Relaxed structures: Al5PAs4

One point defect at a time was put into Al5PAs4: As vacancy (site 3 of 4); As vacancy (site 4 of 4); P-on-As antisite (site 4 of 4). The perfect cell has 30 atoms. Its lattice was held, and the atoms relaxed.

A neutral As vacancy (site 3 of 4) in Al5PAs4 (Cm), 30-atom cell, spin-polarized, relaxed in PBEsol (VASP):
29
Lattice="6.6101 -5.9819 -0.0011 6.6101 5.9819 -0.0011 -4.8088 0 8.4982" pbc="T T T"
Al 6.582 -1.982 0.014
Al 6.582 1.982 0.014
As 9.021 -2.098 0.419
As 9.021 2.098 0.419
Al 9.709 0 1.635
Al 2.962 -1.749 1.684
Al 2.962 1.749 1.684
As -1.035 0 1.973
As 5.376 -1.974 2.171
As 5.376 1.974 2.171
Al 5.951 -4.036 3.438
Al 5.951 4.036 3.438
Al 6.008 0 3.496
As 1.773 -1.96 3.829
As 8.487 0 3.805
As 1.773 1.96 3.829
Al 2.484 -3.958 5.081
Al 2.484 3.958 5.081
Al 2.358 0 5.194
P 4.814 -3.979 5.538
P 4.814 3.979 5.538
P 4.758 0 5.564
Al 5.399 -1.983 6.755
Al 5.399 1.983 6.755
Al -1.578 0 6.877
As 1.244 -4.001 7.206
As 1.244 4.001 7.206
As 0.972 0 7.285
Al -4.331 0 8.331

A neutral As vacancy (site 4 of 4) in Al5PAs4 (Cm), 30-atom cell, spin-polarized, relaxed in PBEsol (VASP):
29
Lattice="6.6101 -5.9819 -0.0011 6.6101 5.9819 -0.0011 -4.8088 0 8.4982" pbc="T T T"
Al 6.603 -1.999 0.032
Al -0.007 0.005 0.033
Al 6.202 1.994 0.194
As 9.061 -1.998 0.372
As 2.451 0.004 0.373
As 8.779 1.994 0.474
Al 3.458 1.994 1.492
Al 2.992 -2.006 1.692
Al 9.602 0.012 1.691
As 5.416 -1.877 2.192
As 5.416 5.864 2.192
Al 6.083 -3.988 3.406
Al 5.976 0.257 3.469
Al 5.976 3.731 3.469
As 1.983 1.994 3.639
As 1.8 -2.009 3.856
As 8.41 0.015 3.855
Al 2.493 -3.988 5.141
Al 2.442 0.055 5.083
Al 2.442 3.933 5.083
P 4.873 -3.988 5.494
P 4.779 0.043 5.519
P 4.779 3.945 5.519
Al 5.4 -1.961 6.691
Al -1.21 -0.033 6.692
Al 5.265 1.994 6.824
As 1.129 -3.988 7.246
As 1.192 0.005 7.218
As 1.192 3.983 7.218

A neutral P-on-As antisite (site 4 of 4) in Al5PAs4 (Cm), 30-atom cell, relaxed in PBEsol (VASP):
30
Lattice="6.6101 -5.9819 -0.0011 6.6101 5.9819 -0.0011 -4.8088 0 8.4982" pbc="T T T"
Al 6.597 -5.974 0.011
Al 6.597 -2.002 0.011
Al 6.558 1.994 0.065
As 9.028 -2.001 0.387
As 2.418 0.007 0.388
As 8.994 1.994 0.396
Al 2.998 -1.993 1.688
Al 9.608 -0.001 1.687
Al 3.064 1.994 1.69
As 5.407 -1.982 2.161
As -1.203 -0.012 2.162
P 5.404 1.994 2.161
Al 5.973 0.05 3.43
Al 5.973 3.938 3.43
Al 5.999 -3.988 3.459
As 1.799 -1.997 3.835
As 8.409 0.003 3.834
As 1.83 1.994 3.823
Al 2.473 -3.988 5.105
Al 2.46 0.003 5.112
Al 2.46 3.985 5.112
P 4.82 -3.988 5.526
P 4.808 0.006 5.51
P 4.808 3.982 5.51
Al 5.392 -1.986 6.719
Al -1.218 -0.008 6.721
Al 5.367 1.994 6.729
As 1.179 -3.988 7.204
As 1.191 0.006 7.225
As 1.191 3.982 7.225
